Relaxed structures: HfSnO4

In HfSnO4, every Hf atom was replaced by Si, Ge or Zr. Each began in the structure of HfSnO4, and the atoms and the lattice relaxed within its symmetry.

ZrSnO4 (Cmmm), relaxed in PBE (VASP):
{"group": "Cmmm", "cell": {"a": 6.878, "b": 6.943, "c": 3.242}, "sites": [["O", "4h", 0.1947, 0, 0.5], ["O", "4i", 0, 0.3064, 0], ["Sn", "2c", 0, 0.5, 0.5], ["Zr", "2a", 0, 0, 0]]}

GeSnO4 (Cmmm), held on the lattice of HfSnO4, relaxed in PBE (VASP):
{"group": "Cmmm", "cell": {"a": 6.847, "b": 6.897, "c": 3.223}, "sites": [["Ge", "2a", 0, 0, 0], ["O", "4h", 0.1799, 0, 0.5], ["O", "4i", 0, 0.2978, 0], ["Sn", "2c", 0, 0.5, 0.5]]}
